Relaxed structures: Fe2NiZnN

The amount of Mn in Fe2NiZnN was varied, by putting it in place of one Ni atom in cells of 30 and 20 atoms. In each cell the atoms and the lattice relaxed.

Fe2NiZnN (P4/mmm), spin-polarized, relaxed in r2SCAN+rVV10:
{"group": "P4/mmm", "cell": {"a": 3.757, "c": 3.795}, "sites": [["Fe", "2e", 0, 0.5, 0.5], ["N", "1b", 0, 0, 0.5], ["Ni", "1a", 0, 0, 0], ["Zn", "1c", 0.5, 0.5, 0]]}

Mn substituting for Ni in Fe2NiZnN (P4/mmm), 16.7% Mn, spin-polarized, relaxed in r2SCAN:
{"group": "C2/m", "cell": {"a": 10.788, "b": 7.525, "c": 8.556, "beta": 109.22}, "sites": [["Fe", "4f", 0.25, 0.25, 0.5], ["Fe", "4i", 0.0803, 0, 0.3365], ["Fe", "4i", 0.0826, 0.5, 0.3347], ["Fe", "4i", 0.2478, 0.5, 0.0053], ["Fe", "8j", 0.0861, 0.2497, 0.8311], ["Mn", "2a", 0, 0, 0], ["N", "4i", 0.0832, 0.5, 0.8339], ["N", "4i", 0.0876, 0, 0.8268], ["N", "4i", 0.2489, 0.5, 0.5025], ["Ni", "2b", 0, 0.5, 0], ["Ni", "4i", 0.1683, 0, 0.6633], ["Ni", "4i", 0.1697, 0.5, 0.671], ["Zn", "4h", 0, 0.2539, 0.5], ["Zn", "8j", 0.1655, 0.2514, 0.1689]]}

Mn substituting for Ni in Fe2NiZnN (P4/mmm), 16.7% Mn, spin-polarized, relaxed in PBEsol:
{"group": "C2/m", "cell": {"a": 10.539, "b": 7.392, "c": 8.376, "beta": 109.26}, "sites": [["Fe", "4f", 0.25, 0.25, 0.5], ["Fe", "4i", 0.0844, 0.5, 0.3329], ["Fe", "4i", 0.0867, 0, 0.3289], ["Fe", "4i", 0.2485, 0, 0.0039], ["Fe", "8j", 0.0797, 0.2508, 0.8358], ["Mn", "2a", 0, 0, 0], ["N", "4i", 0.0821, 0, 0.8346], ["N", "4i", 0.0833, 0.5, 0.8331], ["N", "4i", 0.2492, 0, 0.5003], ["Ni", "2b", 0, 0.5, 0], ["Ni", "4i", 0.1639, 0, 0.6653], ["Ni", "4i", 0.1658, 0.5, 0.6662], ["Zn", "4h", 0, 0.2488, 0.5], ["Zn", "8j", 0.1695, 0.2524, 0.1673]]}

Mn substituting for Ni in Fe2NiZnN (P4/mmm), 16.7% Mn, spin-polarized, relaxed in r2SCAN+rVV10:
{"group": "C2/m", "cell": {"a": 10.746, "b": 7.505, "c": 8.523, "beta": 109.18}, "sites": [["Fe", "4f", 0.25, 0.25, 0.5], ["Fe", "4i", 0.0804, 0, 0.3365], ["Fe", "4i", 0.0827, 0.5, 0.3347], ["Fe", "4i", 0.2478, 0.5, 0.0053], ["Fe", "8j", 0.0859, 0.2497, 0.8309], ["Mn", "2a", 0, 0, 0], ["N", "4i", 0.0831, 0.5, 0.8339], ["N", "4i", 0.0875, 0, 0.8267], ["N", "4i", 0.249, 0.5, 0.5026], ["Ni", "2b", 0, 0.5, 0], ["Ni", "4i", 0.1683, 0, 0.6633], ["Ni", "4i", 0.1696, 0.5, 0.671], ["Zn", "4h", 0, 0.2538, 0.5], ["Zn", "8j", 0.1656, 0.2513, 0.1689]]}

Mn substituting for Ni in Fe2NiZnN (P4/mmm), 16.7% Mn, spin-polarized, relaxed in HSE06:
{"group": "C2/m", "cell": {"a": 11.073, "b": 7.503, "c": 8.715, "beta": 107.55}, "sites": [["Fe", "4f", 0.25, 0.25, 0.5], ["Fe", "4i", 0.083, 0, 0.3381], ["Fe", "4i", 0.0832, 0.5, 0.3338], ["Fe", "4i", 0.2478, 0.5, 0.0013], ["Fe", "8j", 0.0852, 0.2499, 0.8307], ["Mn", "2a", 0, 0, 0], ["N", "4i", 0.0822, 0.5, 0.834], ["N", "4i", 0.0868, 0, 0.8266], ["N", "4i", 0.2489, 0.5, 0.5001], ["Ni", "2b", 0, 0.5, 0], ["Ni", "4i", 0.1668, 0, 0.6638], ["Ni", "4i", 0.1669, 0.5, 0.6677], ["Zn", "4h", 0, 0.2528, 0.5], ["Zn", "8j", 0.1676, 0.2528, 0.1698]]}

Mn substituting for Ni in Fe2NiZnN (P4/mmm), 16.7% Mn, spin-polarized, relaxed in HISS:
{"group": "C2/m", "cell": {"a": 11.128, "b": 7.639, "c": 8.766, "beta": 108.18}, "sites": [["Fe", "4f", 0.25, 0.25, 0.5], ["Fe", "4i", 0.0802, 0.5, 0.3367], ["Fe", "4i", 0.0827, 0, 0.3382], ["Fe", "4i", 0.2492, 0, 0.0006], ["Fe", "8j", 0.0913, 0.2487, 0.8313], ["Mn", "2a", 0, 0, 0], ["N", "4i", 0.0808, 0.5, 0.831], ["N", "4i", 0.0867, 0, 0.8249], ["N", "4i", 0.245, 0.5, 0.4955], ["Ni", "2b", 0, 0.5, 0], ["Ni", "4i", 0.1642, 0.5, 0.6639], ["Ni", "4i", 0.1688, 0, 0.6643], ["Zn", "4h", 0, 0.254, 0.5], ["Zn", "8j", 0.1659, 0.2568, 0.1728]]}

Mn substituting for Ni in Fe2NiZnN (P4/mmm), 25% Mn, spin-polarized, relaxed in r2SCAN:
{"group": "I4/mmm", "cell": {"a": 7.55, "c": 7.7}, "sites": [["Fe", "16n", 0, 0.2502, 0.2556], ["Mn", "2a", 0, 0, 0], ["N", "4d", 0, 0.5, 0.25], ["N", "4e", 0, 0, 0.2574], ["Ni", "2b", 0, 0, 0.5], ["Ni", "4c", 0, 0.5, 0], ["Zn", "8h", 0.2495, 0.2495, 0]]}

Mn substituting for Ni in Fe2NiZnN (P4/mmm), 25% Mn, spin-polarized, relaxed in r2SCAN+rVV10:
{"group": "I4/mmm", "cell": {"a": 7.528, "c": 7.669}, "sites": [["Fe", "16n", 0, 0.2502, 0.2555], ["Mn", "2a", 0, 0, 0], ["N", "4d", 0, 0.5, 0.25], ["N", "4e", 0, 0, 0.2573], ["Ni", "2b", 0, 0, 0.5], ["Ni", "4c", 0, 0.5, 0], ["Zn", "8h", 0.2495, 0.2495, 0]]}
